Relaxed structures: SnGe4Si

In SnGe4Si at 3 GPa, every Si atom was replaced by C or Pb. Each began in the structure of SnGe4Si, and the atoms and the lattice relaxed at 3 GPa within its symmetry.

SnGe4Si (Imm2), at 3 GPa, relaxed in r2SCAN (our DFT code):
{"group": "Imm2", "cell": {"a": 4.027, "b": 4.038, "c": 17.183}, "sites": [["Ge", "2a", 0, 0, 0.5842], ["Ge", "2a", 0, 0, 0.9242], ["Ge", "2b", 0, 0.5, 0.0038], ["Ge", "2b", 0, 0.5, 0.6649], ["Si", "2a", 0, 0, 0.2417], ["Sn", "2b", 0, 0.5, 0.3312]]}

SnGe4Si (Imm2), at 3 GPa, relaxed in HISS (our DFT code):
{"group": "Imm2", "cell": {"a": 4.007, "b": 4.019, "c": 17.099}, "sites": [["Ge", "2a", 0, 0, 0.5842], ["Ge", "2a", 0, 0, 0.924], ["Ge", "2b", 0, 0.5, 0.0037], ["Ge", "2b", 0, 0.5, 0.6649], ["Si", "2a", 0, 0, 0.2419], ["Sn", "2b", 0, 0.5, 0.3313]]}

SnGe4Si (Imm2), at 3 GPa, relaxed in optB88-vdW (CP2K):
{"group": "Imm2", "cell": {"a": 4.09, "b": 4.106, "c": 17.436}, "sites": [["Ge", "2a", 0, 0, 0.0037], ["Ge", "2a", 0, 0, 0.6654], ["Ge", "2b", 0, 0.5, 0.5846], ["Ge", "2b", 0, 0.5, 0.9235], ["Si", "2b", 0, 0.5, 0.2422], ["Sn", "2a", 0, 0, 0.3306]]}

SnGe4C (Imm2), at 3 GPa, relaxed in r2SCAN (our DFT code):
{"group": "Imm2", "cell": {"a": 3.784, "b": 3.832, "c": 16.416}, "sites": [["C", "2a", 0, 0, 0.2421], ["Ge", "2a", 0, 0, 0.5926], ["Ge", "2a", 0, 0, 0.918], ["Ge", "2b", 0, 0.5, 0.0039], ["Ge", "2b", 0, 0.5, 0.6799], ["Sn", "2b", 0, 0.5, 0.3137]]}

SnGe4C (Imm2), at 3 GPa, relaxed in PBEsol (our DFT code):
{"group": "Imm2", "cell": {"a": 3.725, "b": 3.844, "c": 16.524}, "sites": [["C", "2a", 0, 0, 0.2417], ["Ge", "2a", 0, 0, 0.5938], ["Ge", "2a", 0, 0, 0.9187], ["Ge", "2b", 0, 0.5, 0.0038], ["Ge", "2b", 0, 0.5, 0.6807], ["Sn", "2b", 0, 0.5, 0.3113]]}

SnGe4C (Imm2), at 3 GPa, relaxed in HSE06 (our DFT code):
{"group": "Imm2", "cell": {"a": 3.782, "b": 3.831, "c": 16.402}, "sites": [["C", "2b", 0, 0.5, 0.2424], ["Ge", "2a", 0, 0, 0.0037], ["Ge", "2a", 0, 0, 0.6803], ["Ge", "2b", 0, 0.5, 0.5926], ["Ge", "2b", 0, 0.5, 0.9174], ["Sn", "2a", 0, 0, 0.3137]]}

SnGe4C (Imm2), at 3 GPa, relaxed in HISS (our DFT code):
{"group": "Imm2", "cell": {"a": 3.76, "b": 3.805, "c": 16.282}, "sites": [["C", "2a", 0, 0, 0.2427], ["Ge", "2a", 0, 0, 0.5922], ["Ge", "2a", 0, 0, 0.9173], ["Ge", "2b", 0, 0.5, 0.0036], ["Ge", "2b", 0, 0.5, 0.6799], ["Sn", "2b", 0, 0.5, 0.3143]]}

SnGe4Pb (Imm2), at 3 GPa, relaxed in r2SCAN (our DFT code):
{"group": "Imm2", "cell": {"a": 4.129, "b": 4.212, "c": 18.171}, "sites": [["Ge", "2a", 0, 0, 0.348], ["Ge", "2a", 0, 0, 0.9956], ["Ge", "2b", 0, 0.5, 0.5706], ["Ge", "2b", 0, 0.5, 0.9225], ["Pb", "2b", 0, 0.5, 0.259], ["Sn", "2a", 0, 0, 0.6542]]}

SnGe4Pb (Imm2), at 3 GPa, relaxed in PBEsol (our DFT code):
{"group": "Imm2", "cell": {"a": 4.076, "b": 4.22, "c": 18.27}, "sites": [["Ge", "2a", 0, 0, 0.3482], ["Ge", "2a", 0, 0, 0.995], ["Ge", "2b", 0, 0.5, 0.5704], ["Ge", "2b", 0, 0.5, 0.9232], ["Pb", "2b", 0, 0.5, 0.2601], ["Sn", "2a", 0, 0, 0.6532]]}

SnGe4Pb (Imm2), at 3 GPa, relaxed in HSE06 (our DFT code):
{"group": "Imm2", "cell": {"a": 4.155, "b": 4.209, "c": 18.045}, "sites": [["Ge", "2a", 0, 0, 0.5711], ["Ge", "2a", 0, 0, 0.922], ["Ge", "2b", 0, 0.5, 0.3472], ["Ge", "2b", 0, 0.5, 0.996], ["Pb", "2a", 0, 0, 0.2583], ["Sn", "2b", 0, 0.5, 0.6553]]}

SnGe4Pb (Imm2), at 3 GPa, relaxed in HISS (our DFT code):
{"group": "Imm2", "cell": {"a": 4.139, "b": 4.174, "c": 17.888}, "sites": [["Ge", "2a", 0, 0, 0.3471], ["Ge", "2a", 0, 0, 0.9962], ["Ge", "2b", 0, 0.5, 0.5712], ["Ge", "2b", 0, 0.5, 0.9217], ["Pb", "2b", 0, 0.5, 0.258], ["Sn", "2a", 0, 0, 0.6559]]}

SnGe4Pb (Imm2), at 3 GPa, relaxed in optB88-vdW (CP2K):
{"group": "Imm2", "cell": {"a": 4.185, "b": 4.292, "c": 18.518}, "sites": [["Ge", "2a", 0, 0, 0.3471], ["Ge", "2a", 0, 0, 0.9955], ["Ge", "2b", 0, 0.5, 0.5711], ["Ge", "2b", 0, 0.5, 0.9224], ["Pb", "2b", 0, 0.5, 0.2592], ["Sn", "2a", 0, 0, 0.6547]]}
